Relaxed structures: Fe7Co6Ni

Biaxial strain was applied to Fe7Co6Ni in the (001) plane. Positive strain is tensile. Indices refer to the conventional cell of the ordered crystal (P2/m). On the cubic axes of the simpler crystal in which Co and Ni aren't told apart, (001) is of the type {210}. The atoms and the rest of the lattice relaxed, so that the only stress is the imposed one.

Fe7Co6Ni (P2/m), -1% biaxial strain in the (001) plane, spin-polarized, relaxed in PBE:
{"group": "P2/m", "cell": {"a": 6.279, "b": 2.84, "c": 9.091, "beta": 98.9}, "sites": [["Co", "2n", 0.0767, 0.5, 0.8582], ["Co", "2n", 0.2146, 0.5, 0.5707], ["Co", "2n", 0.3552, 0.5, 0.286], ["Fe", "1g", 0.5, 0, 0.5], ["Fe", "2m", 0.0694, 0, 0.3567], ["Fe", "2m", 0.2117, 0, 0.0732], ["Fe", "2m", 0.3592, 0, 0.7837], ["Ni", "1e", 0.5, 0.5, 0]]}

Fe7Co6Ni (P2/m), -0.5% biaxial strain in the (001) plane, spin-polarized, relaxed in PBE:
{"group": "P2/m", "cell": {"a": 6.311, "b": 2.855, "c": 9.023, "beta": 98.48}, "sites": [["Co", "2n", 0.0754, 0.5, 0.8581], ["Co", "2n", 0.2144, 0.5, 0.5708], ["Co", "2n", 0.3563, 0.5, 0.2851], ["Fe", "1g", 0.5, 0, 0.5], ["Fe", "2m", 0.0704, 0, 0.3568], ["Fe", "2m", 0.2118, 0, 0.0726], ["Fe", "2m", 0.3578, 0, 0.7839], ["Ni", "1e", 0.5, 0.5, 0]]}

Fe7Co6Ni (P2/m), +0.5% biaxial strain in the (001) plane, spin-polarized, relaxed in PBE:
{"group": "P2/m", "cell": {"a": 6.374, "b": 2.883, "c": 8.913, "beta": 97.93}, "sites": [["Co", "2n", 0.0738, 0.5, 0.8578], ["Co", "2n", 0.2141, 0.5, 0.571], ["Co", "2n", 0.3577, 0.5, 0.284], ["Fe", "1g", 0.5, 0, 0.5], ["Fe", "2m", 0.0716, 0, 0.3568], ["Fe", "2m", 0.212, 0, 0.0718], ["Fe", "2m", 0.3561, 0, 0.7842], ["Ni", "1e", 0.5, 0.5, 0]]}

Fe7Co6Ni (P2/m), +1% biaxial strain in the (001) plane, spin-polarized, relaxed in PBE:
{"group": "P2/m", "cell": {"a": 6.406, "b": 2.898, "c": 8.862, "beta": 97.72}, "sites": [["Co", "2n", 0.0731, 0.5, 0.8576], ["Co", "2n", 0.2141, 0.5, 0.571], ["Co", "2n", 0.3583, 0.5, 0.2836], ["Fe", "1g", 0.5, 0, 0.5], ["Fe", "2m", 0.072, 0, 0.3568], ["Fe", "2m", 0.2121, 0, 0.0715], ["Fe", "2m", 0.3555, 0, 0.7843], ["Ni", "1e", 0.5, 0.5, 0]]}

Fe7Co6Ni (P2/m), +1% biaxial strain in the (001) plane, other dimensions held, spin-polarized, relaxed in PBE:
{"group": "P2/m", "cell": {"a": 6.406, "b": 2.898, "c": 8.966, "beta": 98.24}, "sites": [["Co", "2n", 0.0742, 0.5, 0.8578], ["Co", "2n", 0.2142, 0.5, 0.571], ["Co", "2n", 0.3574, 0.5, 0.2842], ["Fe", "1g", 0.5, 0, 0.5], ["Fe", "2m", 0.0714, 0, 0.3568], ["Fe", "2m", 0.2118, 0, 0.072], ["Fe", "2m", 0.3565, 0, 0.7841], ["Ni", "1e", 0.5, 0.5, 0]]}
